Orthorhombic CsRbSnBrCl5 from first principles

This crystal was modelled from CsRbSnI6 (F-43m; itself made from Cs2SnI6 by substitution) by replacing I by Br, then replacing 83.3% of the Br by Cl in an ordered pattern.

How was it computed?
GPAW relaxed the cell in PBE, with GPAW's PBE PAW data sets, plane waves to 550 eV, Gaussian smearing of 0.02 eV. That geometry also served for TPSS (VASP). A copy was also relaxed with the machine-learned potential SevenNet-0.

Computing times, on virtual CPUs of a shared server
Method | k-points | One run
PBE (GPAW) | 4×4×4 | 2.9 min on 2 CPUs
TPSS (VASP) | 4×4×4 | not given
SevenNet-0 | n/a | under 1 s on 1 CPU
One run is the wall time to compute the 9-atom cell from scratch, at fixed geometry with those k-points, plus any analysis of its bands, orbitals and charges, which differs between methods.

The formation energy's elemental references include the Br2 molecule.

What does the calculation predict?
Property | PBE | SevenNet-0 | TPSS
Band gap (eV) | 2.23 | n/a | 2.46
Formation energy (eV/atom) | −1.522 | −1.556 | n/a
Volume per atom (Å³) | 33.73 | 34.28 | n/a
Harmonic-mean electron mass (m_e) | 0.575 | n/a | n/a

In PBE the gap is direct; the valence edge is mainly Br p and Cl p; the conduction edge is mainly Sn s and Cl p. Local-orbital LDA in the program CP2K disagrees on the volume per atom, giving 27.90 Å³.

What is known of its stability?
At 0 K, local-orbital LDA in the program CP2K finds no imaginary vibration at the zone centre, though SevenNet-0 finds a vibration that is very soft or unstable.

Where are the atoms?
The crystal is orthorhombic (Imm2). Its primitive cell in POSCAR format:
CsRbSnBrCl5
1.0
0.0238 5.352 5.2992
5.352 0.0238 5.2992
5.3758 5.3758 0
Rb Sn Cl Br Cs
1 1 5 1 1
Direct
0.7491 0.7491 0.7509
0.9982 0.9982 0.0018
0.2307 0.7659 0.7711
0.7652 0.7652 0.2348
0.7659 0.2307 0.2323
0.2307 0.7659 0.2323
0.7659 0.2307 0.7711
0.2468 0.2468 0.7532
0.2475 0.2475 0.2525